Crystal record: Y2CdZrO6 (P21/c)

The starting structure is that of LaScO3 (Pnma), with Sc replaced by equal parts of Cd and Zr and La replaced by Y in one ordered arrangement.

How was it computed?
We optimised the atoms and lattice with plane-wave PBE in VASP, keeping the symmetry. We then ran the hybrid HSE06@PBE (GPAW) on the result. For comparison we relaxed it with the machine-learned potential MACE-MPA-0.

What does the calculation predict?
Property | PBE | HSE06@PBE | MACE-MPA-0
Band gap (eV) | 2.03 | 3.45 | n/a
Formation energy (eV/atom) | −2.947 | n/a | −3.054
Volume per atom (Å³) | 14.14 | n/a | 14.23
Bulk modulus (GPa) | 99 | n/a | 111
Harmonic-mean electron mass (m_e) | 0.515 | n/a | n/a
Mean electronic permittivity | 4.66 | n/a | n/a
Shear modulus (GPa) | 46 | n/a | 49
Highest TO phonon at Γ (cm⁻¹) | 685 | n/a | 670

In PBE the gap is direct; the valence edge is mainly O p.

What is known of its stability?
At 0 K, PBE finds a vibration that is very soft or unstable.

Where are the atoms?
The crystal is monoclinic, P21/c (No. 14), with a = 9.135 Å, b = 5.379 Å, c = 5.757 Å, β = 91.1°. Its sites are O 4e (0.294, 0.157, 0.423), 4e (0.105, 0.707, 0.291), 4e (0.582, 0.205, 0.211); Y 4e (0.250, 0.959, 0.060); Zr 2d (1/2, 0, 1/2); Cd 2c (0, 0, 1/2). Y has 6 O at 2.20 to 2.43 Å; Zr has 6 O at 2.10 to 2.14 Å; Cd has 4 O at 2.21 to 2.22 Å.

Computing times, on virtual CPUs of a shared server
Method | k-points | One run
PBE (VASP) | 2×4×4 | not given
HSE06@PBE (GPAW) | 1×2×2 | 2.8 min on 4 CPUs
MACE-MPA-0 | n/a | under 1 s on 1 CPU
One run is the wall time to compute the 20-atom cell from scratch, at fixed geometry with those k-points, plus any analysis of its bands, orbitals and charges, which differs between methods.